Relaxed structures: TaAg

In TaAg, every Ag atom was replaced by Cu, Ru or Ir. Each began in the structure of TaAg, and the atoms and the lattice relaxed within its symmetry.

TaCu (P4/mmm), relaxed in PBE (VASP):
{"group": "P4/mmm", "cell": {"a": 2.789, "c": 3.894}, "sites": [["Cu", "1a", 0, 0, 0], ["Ta", "1d", 0.5, 0.5, 0.5]]}

TaCu (Cmmm), held on the lattice of TaAg, relaxed in PBE (VASP):
{"group": "Cmmm", "cell": {"a": 3.195, "b": 4.501, "c": 4.967}, "sites": [["Cu", "2a", 0, 0, 0], ["Ta", "2c", 0, 0.5, 0.5]]}
